Relaxed structures: Sr3Al2Hf3O12

One point defect at a time was put into Sr3Al2Hf3O12: O vacancy (site 3 of 4); Al vacancy (site 1 of 2); O interstitial. The perfect cell has 40 atoms. Its lattice was held, and the atoms relaxed.

Sr3Al2Hf3O12 (R3), relaxed in r2SCAN:
{"group": "R3", "cell": {"a": 9.17, "c": 10.869}, "sites": [["Al", "3a", 0, 0, 0.5114], ["Al", "3a", 0, 0, 0.987], ["Hf", "9b", 0.0341, 0.7743, 0.712], ["O", "9b", 0.0204, 0.831, 0.8828], ["O", "9b", 0.0229, 0.8278, 0.412], ["O", "9b", 0.1675, 0.0235, 0.6296], ["O", "9b", 0.1996, 0.4651, 0.7442], ["Sr", "9b", 0.1077, 0.403, 0.9533]]}

Sr3Al2Hf3O12 (R3), relaxed in PBEsol:
{"group": "R3", "cell": {"a": 9.146, "c": 10.791}, "sites": [["Al", "3a", 0, 0, 0.5103], ["Al", "3a", 0, 0, 0.9875], ["Hf", "9b", 0.0348, 0.7735, 0.7104], ["O", "9b", 0.0192, 0.8277, 0.8839], ["O", "9b", 0.0229, 0.8278, 0.4111], ["O", "9b", 0.168, 0.0236, 0.63], ["O", "9b", 0.197, 0.4647, 0.7449], ["Sr", "9b", 0.1073, 0.4024, 0.9538]]}

Sr3Al2Hf3O12 (R3), relaxed in HSE06:
{"group": "R3", "cell": {"a": 9.162, "c": 10.855}, "sites": [["Al", "3a", 0, 0, 0.5111], ["Al", "3a", 0, 0, 0.9875], ["Hf", "9b", 0.0346, 0.7742, 0.7116], ["O", "9b", 0.0203, 0.8295, 0.8833], ["O", "9b", 0.0229, 0.8278, 0.4113], ["O", "9b", 0.1677, 0.0237, 0.6295], ["O", "9b", 0.1989, 0.465, 0.7444], ["Sr", "9b", 0.1078, 0.4031, 0.9535]]}

A neutral O vacancy (site 3 of 4) in Sr3Al2Hf3O12 (R3), 40-atom cell, relaxed in r2SCAN:
39
Lattice="0 -5.2941 -7.246 4.5848 -2.647 7.246 -4.5848 -2.647 7.246" pbc="T T T"
O 1.015 -6.678 -2.799
O -1.673 -5.491 -2.789
O 0.7 -3.735 -2.701
Al -0.034 -5.378 -1.652
O 1.38 -5.183 -0.359
O -0.912 -4.228 -0.372
Hf 1.391 -7.116 0.528
Hf -2.308 -5.544 0.514
Hf 0.867 -3.262 0.483
O -3.035 -7.417 0.846
O 3.39 -6.875 0.845
O -0.3 -1.625 0.805
O 0.646 -3.838 2.319
O 0.977 -6.674 2.376
O -1.745 -5.419 2.385
Sr -2.347 -7.634 3.125
Sr 3.234 -6.152 3.129
Sr -0.851 -2.097 3.093
Al 0.004 -5.284 3.495
Hf 0.886 -8.512 4.109
Hf -3.209 -4.433 4.111
Hf 2.389 -2.913 4.12
O 1.562 -4.751 4.445
O -0.314 -6.881 4.459
O -1.204 -4.213 4.482
O -3.601 -3.91 5.946
O 0.707 -9.019 5.996
O 2.964 -2.802 5.974
Sr -0.905 -7.371 6.711
Sr 2.252 -5.005 6.717
Sr -1.362 -3.426 6.734
O 0.949 -6.621 8.065
O -1.715 -5.453 8.082
O 0.693 -3.754 8.093
Al 0.003 -5.284 9.169
O -0.535 -6.622 10.45
O 1.437 -5.096 10.46
O -0.866 -4.141 10.462
Al 0.025 -5.297 14.334

A neutral O vacancy (site 3 of 4) in Sr3Al2Hf3O12 (R3), 40-atom cell, relaxed in PBEsol:
39
Lattice="0 -5.2806 -7.1943 4.5731 -2.6403 7.1943 -4.5731 -2.6403 7.1943" pbc="T T T"
O 1.006 -6.666 -2.786
O -1.679 -5.483 -2.774
O 0.695 -3.729 -2.688
Al -0.038 -5.378 -1.64
O -0.905 -4.207 -0.353
O 1.385 -5.164 -0.346
Hf 1.411 -7.101 0.503
Hf -2.308 -5.527 0.497
Hf 0.872 -3.23 0.459
O -3.001 -7.408 0.839
O 3.397 -6.832 0.848
O -0.317 -1.613 0.816
O 0.682 -3.796 2.319
O 0.98 -6.669 2.36
O -1.751 -5.401 2.374
Sr -2.345 -7.615 3.107
Sr 3.218 -6.14 3.12
Sr -0.855 -2.099 3.078
Al 0.005 -5.273 3.468
Hf 0.876 -8.487 4.061
Hf -3.2 -4.431 4.071
Hf 2.363 -2.917 4.071
O -0.338 -6.872 4.425
O 1.565 -4.763 4.429
O -1.2 -4.187 4.452
O -3.585 -3.938 5.927
O 2.929 -2.788 5.943
O 0.709 -8.994 5.958
Sr -0.899 -7.353 6.665
Sr 2.254 -4.986 6.681
Sr -1.353 -3.408 6.681
O 0.95 -6.604 7.995
O -1.699 -5.431 8.007
O 0.693 -3.737 8.026
Al -0.007 -5.27 9.09
O -0.54 -6.614 10.379
O 1.429 -5.089 10.388
O -0.875 -4.133 10.388
Al 0.029 -5.28 14.236

A neutral Al vacancy (site 1 of 2) in Sr3Al2Hf3O12 (R3), 40-atom cell, spin-polarized, relaxed in r2SCAN:
{"group": "R3", "cell": {"a": 9.17, "c": 21.738}, "sites": [["Al", "3a", 0, 0, 0.2478], ["Al", "3a", 0, 0, 0.4974], ["Al", "3a", 0, 0, 0.759], ["Hf", "9b", 0.0935, 0.3959, 0.5216], ["Hf", "9b", 0.1003, 0.4222, 0.0194], ["O", "9b", 0.0048, 0.2454, 0.9459], ["O", "9b", 0.0194, 0.8529, 0.3096], ["O", "9b", 0.0272, 0.8596, 0.8202], ["O", "9b", 0.0609, 0.8592, 0.5412], ["O", "9b", 0.092, 0.8732, 0.04], ["O", "9b", 0.1537, 0.4777, 0.1113], ["O", "9b", 0.1676, 0.4817, 0.8631], ["O", "9b", 0.1747, 0.4736, 0.3756], ["Sr", "9b", 0.0375, 0.7664, 0.1402], ["Sr", "9b", 0.0525, 0.6124, 0.3125]]}

A neutral Al vacancy (site 1 of 2) in Sr3Al2Hf3O12 (R3), 40-atom cell, spin-polarized, relaxed in PBEsol:
{"group": "R3", "cell": {"a": 9.146, "c": 21.583}, "sites": [["Al", "3a", 0, 0, 0.2477], ["Al", "3a", 0, 0, 0.4966], ["Al", "3a", 0, 0, 0.7587], ["Hf", "9b", 0.0935, 0.3948, 0.5199], ["Hf", "9b", 0.102, 0.4173, 0.0184], ["O", "9b", 0.0207, 0.854, 0.3086], ["O", "9b", 0.0255, 0.8586, 0.8213], ["O", "9b", 0.058, 0.8575, 0.5409], ["O", "9b", 0.086, 0.4164, 0.6112], ["O", "9b", 0.0871, 0.8571, 0.0407], ["O", "9b", 0.1516, 0.4782, 0.1129], ["O", "9b", 0.1682, 0.4807, 0.8623], ["O", "9b", 0.1717, 0.4732, 0.3769], ["Sr", "9b", 0.0375, 0.7672, 0.141], ["Sr", "9b", 0.0505, 0.7733, 0.6468]]}

A neutral Al vacancy (site 1 of 2) in Sr3Al2Hf3O12 (R3), 40-atom cell, spin-polarized, relaxed in HSE06:
{"group": "R3", "cell": {"a": 9.162, "c": 21.711}, "sites": [["Al", "3a", 0, 0, 0.2477], ["Al", "3a", 0, 0, 0.496], ["Al", "3a", 0, 0, 0.7595], ["Hf", "9b", 0.0938, 0.3958, 0.5222], ["Hf", "9b", 0.1005, 0.4209, 0.0189], ["O", "9b", 0.0018, 0.2438, 0.9463], ["O", "9b", 0.0203, 0.8531, 0.31], ["O", "9b", 0.0267, 0.8592, 0.8205], ["O", "9b", 0.0611, 0.8599, 0.5403], ["O", "9b", 0.0849, 0.8673, 0.0403], ["O", "9b", 0.1549, 0.4753, 0.1104], ["O", "9b", 0.1678, 0.4816, 0.8636], ["O", "9b", 0.1734, 0.4736, 0.3756], ["Sr", "9b", 0.0374, 0.7662, 0.1413], ["Sr", "9b", 0.0512, 0.7767, 0.6449]]}

A neutral O interstitial in Sr3Al2Hf3O12 (R3), 40-atom cell, relaxed in r2SCAN:
41
Lattice="0 -5.2941 -7.246 4.5848 -2.647 7.246 -4.5848 -2.647 7.246" pbc="T T T"
O 0.878 -6.44 -3.031
O -1.628 -5.399 -2.731
O 0.605 -3.571 -2.64
Al 0.005 -5.319 -1.784
O -0.425 -6.816 -0.64
O -0.794 -4.281 -0.418
O 1.537 -5.245 -0.288
Hf 1.385 -7.284 0.417
Hf -1.957 -5.832 0.418
Hf 0.892 -3.43 0.582
O -0.194 -1.738 0.595
O 3.5 -7.1 0.76
O -2.712 -7.724 0.88
O -3.508 -5.271 1.894
O -0.74 -5.798 1.98
O 1.355 -7.383 2.437
O 0.696 -3.551 2.511
Sr -1.012 -1.85 2.842
Sr 3.264 -6.142 3.019
Sr -2.278 -7.337 3.247
Al -0.022 -5.225 3.532
Hf -3.495 -4.246 4.009
Hf 2.123 -2.796 4.013
O -1.473 -4.288 4.098
Hf 0.949 -8.398 4.189
O 1.531 -4.823 4.361
O -0.248 -6.773 4.617
O -3.735 -3.519 5.752
O 2.264 -2.789 5.96
O 0.988 -8.875 6.22
Sr -1.33 -3.688 6.457
Sr 2.301 -5.116 6.58
Sr -0.723 -7.469 6.977
Al -4.267 -2.672 7.249
O 0.576 -3.971 7.94
O -1.732 -5.482 8.054
O 1.328 -6.728 8.296
Al -0.223 -4.967 9.27
O -0.772 -6.443 10.357
O 1.285 -4.927 10.435
O -1.016 -3.982 10.602

A neutral O interstitial in Sr3Al2Hf3O12 (R3), 40-atom cell, relaxed in PBEsol:
41
Lattice="0 -5.2806 -7.1943 4.5731 -2.6403 7.1943 -4.5731 -2.6403 7.1943" pbc="T T T"
O 0.9 -6.447 -3.013
O -1.625 -5.403 -2.722
O 0.628 -3.589 -2.651
Al 0.031 -5.299 -1.773
O -0.432 -6.791 -0.634
O -0.804 -4.237 -0.422
O 1.51 -5.209 -0.327
Hf 1.378 -7.242 0.416
Hf -1.975 -5.791 0.386
Hf 0.895 -3.38 0.549
O -0.228 -1.712 0.651
O 3.466 -7.042 0.772
O -2.71 -7.684 0.869
O -3.533 -5.226 1.833
O -0.808 -5.76 1.962
O 1.299 -7.266 2.434
O 0.732 -3.582 2.472
Sr -0.979 -1.926 2.892
Sr 3.257 -6.133 3.012
Sr -2.258 -7.355 3.197
Al 0 -5.245 3.499
Hf -3.461 -4.268 3.988
Hf 2.148 -2.807 3.983
Hf 0.942 -8.382 4.14
O -1.441 -4.267 4.087
O 1.541 -4.818 4.357
O -0.271 -6.775 4.587
O -3.706 -3.592 5.755
O 2.307 -2.77 5.928
O 0.946 -8.885 6.156
Sr -1.322 -3.662 6.433
Sr 2.296 -5.067 6.565
Sr -0.749 -7.458 6.896
Al -4.28 -2.65 7.199
O 0.594 -3.924 7.89
O -1.711 -5.472 7.983
O 1.223 -6.641 8.225
Al -0.179 -5.007 9.182
O -0.75 -6.451 10.31
O 1.308 -4.93 10.378
O -0.987 -3.991 10.511

A neutral O interstitial in Sr3Al2Hf3O12 (R3), 40-atom cell, relaxed in HSE06:
41
Lattice="0 -5.2899 -7.2369 4.5812 -2.645 7.2369 -4.5812 -2.645 7.2369" pbc="T T T"
O 0.896 -6.439 -3.017
O -1.614 -5.401 -2.747
O 0.622 -3.575 -2.65
Al 0.007 -5.315 -1.786
O -0.434 -6.804 -0.633
O -0.802 -4.265 -0.427
O 1.523 -5.236 -0.287
Hf 1.382 -7.274 0.41
Hf -1.968 -5.812 0.411
Hf 0.885 -3.427 0.585
O -0.205 -1.733 0.623
O 3.495 -7.069 0.744
O -2.727 -7.697 0.878
O -3.491 -5.23 1.896
O -0.752 -5.77 1.979
O 1.36 -7.362 2.427
O 0.712 -3.546 2.516
Sr -0.991 -1.873 2.875
Sr 3.271 -6.142 3.009
Sr -2.269 -7.35 3.229
Al -0.023 -5.229 3.536
Hf -3.482 -4.251 4.017
Hf 2.132 -2.808 4.01
O -1.458 -4.283 4.127
Hf 0.955 -8.393 4.164
O 1.532 -4.83 4.361
O -0.254 -6.783 4.589
O -3.739 -3.527 5.761
O 2.263 -2.797 5.958
O 0.994 -8.847 6.197
Sr -1.343 -3.673 6.478
Sr 2.29 -5.102 6.584
Sr -0.741 -7.463 6.925
Al -4.278 -2.674 7.248
O 0.566 -3.962 7.931
O -1.732 -5.493 8.036
O 1.275 -6.721 8.268
Al -0.208 -4.986 9.252
O -0.762 -6.446 10.36
O 1.299 -4.937 10.417
O -1.003 -3.992 10.576
